Relaxed structures: CdHgZn2Te4

A uniaxial stress strained CdHgZn2Te4 along [110]. Positive strain is tensile. The atoms and the rest of the lattice relaxed, so that the only stress is the imposed one.

CdHgZn2Te4 (I-4), +0.75% uniaxial strain along [110], relaxed in PBEsol (VASP):
{"group": "C2", "cell": {"a": 8.905, "b": 12.432, "c": 6.32, "beta": 134.78}, "sites": [["Cd", "2b", 0, 0.2495, 0.5], ["Hg", "2a", 0, 0.9996, 0], ["Te", "4c", 0.2254, 0.6257, 0.9761], ["Te", "4c", 0.2492, 0.375, 0.4748], ["Zn", "2a", 0, 0.4997, 0], ["Zn", "2b", 0, 0.7498, 0.5]]}

CdHgZn2Te4 (I-4), +1.5% uniaxial strain along [110], relaxed in PBEsol (VASP):
{"group": "C2", "cell": {"a": 8.905, "b": 12.372, "c": 6.344, "beta": 134.57}, "sites": [["Cd", "2b", 0, 0.249, 0.5], ["Hg", "2a", 0, 0.9992, 0], ["Te", "4c", 0.2254, 0.6261, 0.976], ["Te", "4c", 0.2492, 0.3753, 0.4749], ["Zn", "2a", 0, 0.4994, 0], ["Zn", "2b", 0, 0.7496, 0.5]]}

CdHgZn2Te4 (I-4), +2.25% uniaxial strain along [110], relaxed in PBEsol (VASP):
{"group": "C2", "cell": {"a": 8.905, "b": 12.312, "c": 6.368, "beta": 134.36}, "sites": [["Cd", "2b", 0, 0.2485, 0.5], ["Hg", "2a", 0, 0.9988, 0], ["Te", "4c", 0.2254, 0.6264, 0.976], ["Te", "4c", 0.2492, 0.3756, 0.475], ["Zn", "2a", 0, 0.4991, 0], ["Zn", "2b", 0, 0.7494, 0.5]]}

CdHgZn2Te4 (I-4), +2.25% uniaxial strain along [110], other dimensions held, relaxed in PBEsol (VASP):
{"group": "C2", "cell": {"a": 8.905, "b": 12.492, "c": 6.368, "beta": 134.36}, "sites": [["Cd", "2b", 0, 0.2486, 0.5], ["Hg", "2a", 0, 0.9989, 0], ["Te", "4c", 0.2255, 0.6263, 0.9761], ["Te", "4c", 0.2492, 0.3756, 0.4752], ["Zn", "2a", 0, 0.4992, 0], ["Zn", "2b", 0, 0.7494, 0.5]]}
